Zr2TaNb2N5 (R3m)

The starting structure is that of NbN (Fm-3m), with 2/5 of the Nb replaced by Zr and 1/5 of the Nb replaced by Ta in one ordered arrangement.

We optimised the atoms and lattice with plane-wave PBEsol in VASP, keeping the symmetry. For comparison we relaxed it with the machine-learned potential PET-MAD-S 1.6.

Computing times, on virtual CPUs of a shared server
Method | k-points | One run
PBEsol (VASP) | 12×12×12 | 3.3 min on 8 CPUs
r2SCAN (VASP) | 12×12×12 | 7.1 min on 8 CPUs
PET-MAD-S 1.6 | n/a | under 1 s on 1 CPU
One run is the wall time to compute the 10-atom cell from scratch, at fixed geometry with those k-points, plus any analysis of its bands, orbitals and charges, which differs between methods.

A machine-learned potential finds that this structure, once disturbed, distorts and gains at least 18 meV per atom. The density of states is a broadened average over interpolated bands, and can be 20% or more from the value at the Fermi level itself. The k-mesh alone can make changes of about 3% in the density of states, so its trend here is hardly resolved.

data_Zr2TaNb2N5
_symmetry_space_group_name_H-M 'R3m'
_symmetry_Int_Tables_number 160
_cell_length_a 3.149
_cell_length_b 3.149
_cell_length_c 38.35
_cell_angle_alpha 90
_cell_angle_beta 90
_cell_angle_gamma 120
loop_
_atom_site_label
_atom_site_fract_x
_atom_site_fract_y
_atom_site_fract_z
N1 0 0 0.9991
N2 0 0 0.3981
N3 0 0 0.8004
N4 0 0 0.1995
N5 0 0 0.6028
Zr1 0 0 0.0995
Zr2 0 0 0.9003
Nb1 0 0 0.6991
Nb2 0 0 0.5
Ta1 0 0 0.3012

At 0 K, PET-MAD-S 1.6 finds it unstable, with imaginary vibration in a supercell of 40 atoms (down to 177i cm⁻¹).

Method | Formation energy (eV/atom) | Volume per atom (Å³) | Bulk modulus (GPa) | Density of states at E_F (states/eV per atom)
PBEsol | −1.500 | 10.98 | n/a | 0.40
PET-MAD-S 1.6 | −1.457 | 11.38 | 232 | n/a

It has no band gap in PBEsol, and the states at the Fermi level are mainly Nb d and Zr d.